Crystal record: BaCdSn2O6 (R32)

This crystal was modelled from SrSnO3 (R-3c) by replacing 50% of the Sr by Ba in an ordered pattern, then replacing Sr by Cd.

HSE06: hybrid DFT (VASP), gave the structure
r2SCAN: meta-GGA DFT (VASP), relaxed for itself
SevenNet-l3i5: machine-learned potential, relaxed for itself

Computing times, on virtual CPUs of a shared Intel Xeon server
Method | k-points | One run
HSE06 (VASP) | 3×3×3 | 5.4 min on 8 CPUs
r2SCAN (VASP) | 5×5×5 | 3.6 min on 1 CPU
TASK (VASP) | 5×5×5 | 17 min on 1 CPU
LC-ωPBE (VASP) | 3×3×3 | 3.9 min on 8 CPUs
SevenNet-l3i5 | n/a | under 1 s on 1 CPU
One run is the wall time to compute the 10-atom cell from scratch, at fixed geometry with those k-points, plus any analysis of its bands, orbitals and charges, which differs between methods. Semilocal runs correct the energies, forces and stresses of HSE06 (VASP) for a coarse k-mesh, and a single run's time leaves them out.

A machine-learned potential finds that this structure, once disturbed, distorts and gains at least 11 meV per atom. The HSE06 k-mesh is coarse, which can put its gap about 0.05 eV off.

{"space_group": "R32 (No. 155, hexagonal axes)", "abc_angstrom": [5.691, 5.691, 14.156], "angles": [90, 90, 120], "sites": [["O", "9e", 0, 0.4526, 0.5], ["O", "9d", 0, 0.5981, 0], ["Ba", "3b", 0, 0, 0.5], ["Cd", "3a", 0, 0, 0], ["Sn", "6c", 0, 0, 0.2497]]}

Ba has 3 O at 2.58 Å; Cd has 3 O at 2.29 Å; Sn has 6 O at 2.04 to 2.10 Å.

Property | HSE06 | r2SCAN | SevenNet-l3i5
Band gap (eV) | 2.47 | 1.47 | n/a
Formation energy (eV/atom) | −1.821 | −2.010 | −1.729
Volume per atom (Å³) | 13.23 | 13.33 | 13.84
Harmonic-mean electron mass (m_e) | n/a | 0.205 | n/a
Highest TO phonon at Γ (cm⁻¹) | n/a | n/a | 694

In HSE06 the gap is nearly direct. LC-ωPBE typically makes a semiconductor's gap 4.5 eV too wide. The hybrid LC-ωPBE in the program VASP disagrees on the band gap, giving 7.96 eV. Local-orbital PBEsol in the program SIESTA disagrees on the band gap, giving 0.65 eV.

At 0 K, PBEsol in the program VASP finds it unstable, with imaginary vibration at the zone centre (down to 99i cm⁻¹).